Relaxed structures: IrInO4

In IrInO4, every Ir atom was replaced by Co or Rh. Each began in the structure of IrInO4, and the atoms and the lattice relaxed within its symmetry.

CoInO4 (P21/c), spin-polarized, relaxed in PBEsol:
{"group": "P2_1/c", "cell": {"a": 5.4, "b": 4.7, "c": 5.187, "beta": 107.54}, "sites": [["Co", "2d", 0.5, 0, 0.5], ["In", "2a", 0, 0, 0], ["O", "4e", 0.1699, 0.1265, 0.4046], ["O", "4e", 0.3909, 0.692, 0.6699]]}

CoInO4 (P21/c), spin-polarized, relaxed in HSE06:
{"group": "P2_1/c", "cell": {"a": 5.509, "b": 4.611, "c": 5.092, "beta": 108.05}, "sites": [["Co", "2d", 0.5, 0, 0.5], ["In", "2a", 0, 0, 0], ["O", "4e", 0.1724, 0.1072, 0.4097], ["O", "4e", 0.4121, 0.6493, 0.6297]]}

RhInO4 (P21/c), relaxed in HISS:
{"group": "P2_1/c", "cell": {"a": 5.551, "b": 4.688, "c": 5.488, "beta": 109.02}, "sites": [["In", "2a", 0, 0, 0], ["O", "4e", 0.1687, 0.1536, 0.3767], ["O", "4e", 0.3763, 0.7069, 0.6626], ["Rh", "2d", 0.5, 0, 0.5]]}

RhInO4 (P21/c), relaxed in HSE06:
{"group": "P2_1/c", "cell": {"a": 5.619, "b": 4.711, "c": 5.504, "beta": 108.95}, "sites": [["In", "2a", 0, 0, 0], ["O", "4e", 0.1687, 0.1549, 0.3754], ["O", "4e", 0.3761, 0.7074, 0.6645], ["Rh", "2d", 0.5, 0, 0.5]]}

CoInO4 (P21/c), held on the lattice of IrInO4, spin-polarized, relaxed in r2SCAN:
{"group": "P2_1/c", "cell": {"a": 5.709, "b": 4.696, "c": 5.533, "beta": 108.62}, "sites": [["Co", "2d", 0.5, 0, 0.5], ["In", "2a", 0, 0, 0], ["O", "4e", 0.1843, 0.1463, 0.3837], ["O", "4e", 0.3799, 0.7194, 0.6879]]}

CoInO4 (P21/c), held on the lattice of IrInO4, spin-polarized, relaxed in PBEsol:
{"group": "P2_1/c", "cell": {"a": 5.712, "b": 4.69, "c": 5.514, "beta": 108.41}, "sites": [["Co", "2d", 0.5, 0, 0.5], ["In", "2a", 0, 0, 0], ["O", "4e", 0.1849, 0.1449, 0.3861], ["O", "4e", 0.3793, 0.7184, 0.692]]}

CoInO4 (P21/c), held on the lattice of IrInO4, spin-polarized, relaxed in HSE06:
{"group": "P2_1/c", "cell": {"a": 5.665, "b": 4.701, "c": 5.529, "beta": 108.78}, "sites": [["Co", "2d", 0.5, 0, 0.5], ["In", "2a", 0, 0, 0], ["O", "4e", 0.1795, 0.1358, 0.384], ["O", "4e", 0.3926, 0.7065, 0.6747]]}
